Relaxed structures: Pb2STe

The amount of As in Pb2STe was varied, by putting it in place of one Te atom in cells of 28 and 16 atoms. In each cell the atoms and the lattice relaxed.

Pb2STe (R-3m), relaxed in PBEsol (SIESTA):
{"group": "R-3m", "cell": {"a": 4.387, "c": 21.459}, "sites": [["Pb", "6c", 0, 0, 0.2586], ["S", "3a", 0, 0, 0], ["Te", "3b", 0, 0, 0.5]]}

As substituting for Te in Pb2STe (R-3m), 14.3% As, spin-polarized, relaxed in r2SCAN (VASP):
{"group": "R-3", "cell": {"a": 11.678, "c": 21.312}, "sites": [["As", "3a", 0, 0, 0], ["Pb", "6c", 0, 0, 0.2418], ["Pb", "18f", 0.0441, 0.2214, 0.9133], ["Pb", "18f", 0.0501, 0.2419, 0.4265], ["S", "3b", 0, 0, 0.5], ["S", "18f", 0.0475, 0.2353, 0.1661], ["Te", "18f", 0.0469, 0.2372, 0.6655]]}

As substituting for Te in Pb2STe (R-3m), 14.3% As, spin-polarized, relaxed in PBE (Quantum ESPRESSO):
{"group": "R-3", "cell": {"a": 11.684, "c": 21.597}, "sites": [["As", "3a", 0, 0, 0], ["Pb", "6c", 0, 0, 0.2409], ["Pb", "18f", 0.044, 0.2228, 0.9133], ["Pb", "18f", 0.0497, 0.2418, 0.4265], ["S", "3b", 0, 0, 0.5], ["S", "18f", 0.047, 0.2364, 0.1664], ["Te", "18f", 0.0471, 0.2369, 0.6659]]}

As substituting for Te in Pb2STe (R-3m), 14.3% As, spin-polarized, relaxed in PBEsol (SIESTA):
{"group": "R-3", "cell": {"a": 11.573, "c": 21.182}, "sites": [["As", "3a", 0, 0, 0], ["Pb", "6c", 0, 0, 0.2411], ["Pb", "18f", 0.0436, 0.2237, 0.9123], ["Pb", "18f", 0.0501, 0.2416, 0.4264], ["S", "3b", 0, 0, 0.5], ["S", "18f", 0.0441, 0.2375, 0.1674], ["Te", "18f", 0.0483, 0.2373, 0.6662]]}

As substituting for Te in Pb2STe (R-3m), 25% As, relaxed in r2SCAN (VASP):
{"group": "R-3m", "cell": {"a": 8.745, "c": 21.355}, "sites": [["As", "3a", 0, 0, 0], ["Pb", "6c", 0, 0, 0.241], ["Pb", "18h", 0.0131, 0.5065, 0.7545], ["S", "3b", 0, 0, 0.5], ["S", "9d", 0, 0.5, 0.5], ["Te", "9e", 0, 0.5, 0]]}

As substituting for Te in Pb2STe (R-3m), 25% As, relaxed in PBE (Quantum ESPRESSO):
{"group": "R-3m", "cell": {"a": 8.787, "c": 21.489}, "sites": [["As", "3a", 0, 0, 0], ["Pb", "6c", 0, 0, 0.2411], ["Pb", "18h", 0.0125, 0.5062, 0.7548], ["S", "3b", 0, 0, 0.5], ["S", "9d", 0, 0.5, 0.5], ["Te", "9e", 0, 0.5, 0]]}

As substituting for Te in Pb2STe (R-3m), 25% As, relaxed in PBEsol (SIESTA):
{"group": "R-3m", "cell": {"a": 8.704, "c": 21.091}, "sites": [["As", "3a", 0, 0, 0], ["Pb", "6c", 0, 0, 0.2412], ["Pb", "18h", 0.0122, 0.5061, 0.7552], ["S", "3b", 0, 0, 0.5], ["S", "9d", 0, 0.5, 0.5], ["Te", "9e", 0, 0.5, 0]]}
